Orthorhombic MgSnPSb from first principles

This crystal was derived from MgSnPAs (I212121) by replacing As by Sb.

How was it computed?
We optimised the atoms and lattice with plane-wave HSE06 in VASP, keeping the symmetry. For comparison we relaxed it with r2SCAN (VASP), the machine-learned potential PET-OMat-S and TPSS (VASP).

Computing times, on virtual CPUs of a shared Intel Xeon server
Method | k-points | One run
HSE06 (VASP) | 3×3×3 | 6.4 min on 6 CPUs
r2SCAN (VASP) | 6×6×6 | 3.7 min on 2 CPUs
TPSS (VASP) | 6×6×6 | 3.9 min on 2 CPUs
mTASK (VASP) | 6×6×6 | 36 min on 1 CPU
r2SCANh (VASP) | 3×3×3 | 3.9 min on 6 CPUs
PET-OMat-S | n/a | under 1 s on 1 CPU
One run is the wall time to compute the 8-atom cell from scratch, at fixed geometry with those k-points, plus any analysis of its bands, orbitals and charges, which differs between methods. Semilocal runs correct the energies, forces and stresses of HSE06 (VASP) for a coarse k-mesh, and a single run's time leaves them out.

Spin-orbit coupling is left out of the properties listed below, though the crystal holds Sb. The formation energy's elemental references include orthorhombic P. The HSE06 k-mesh is coarse, which can put its gap about 0.05 eV off.

Where are the atoms?
The crystal is orthorhombic, I212121 (No. 24), with a = 6.106 Å, b = 6.278 Å, c = 12.210 Å. Its sites are Mg 4c (0, 1/4, 0.6014); P 4b (1/4, 0.017, 0); Sb 4a (0.731, 0, 1/4); Sn 4c (0, 1/4, 0.1179). Mg has 2 P at 2.58 and 2 Sb at 2.78 Å; Sn has 2 P at 2.56 and 2 Sb at 2.78 Å.

What is known of its stability?
At 0 K, PET-OMat-S finds no imaginary vibration in a supercell of 64 atoms.

What does the calculation predict?
Property | Method and value
Band gap (eV) | HSE06 gives 1.08, r2SCAN gives 0.81, TPSS gives 0.53
Formation energy (eV/atom) | HSE06 gives −0.251, r2SCAN gives −0.270, PET-OMat-S gives −0.190, TPSS gives −0.224
Volume per atom (Å³) | HSE06 gives 29.25, r2SCAN gives 29.39, PET-OMat-S gives 30.17, TPSS gives 29.88
Bulk modulus (GPa) | PET-OMat-S gives 42
Harmonic-mean electron mass (m_e) | HSE06 gives 0.125, r2SCAN gives 0.120, TPSS gives 0.084
Harmonic-mean hole mass (m_e) | HSE06 gives 0.21, r2SCAN gives 0.23, TPSS gives 0.17

In HSE06 the gap is direct. mTASK in the program VASP disagrees on the band gap, giving 1.73 eV.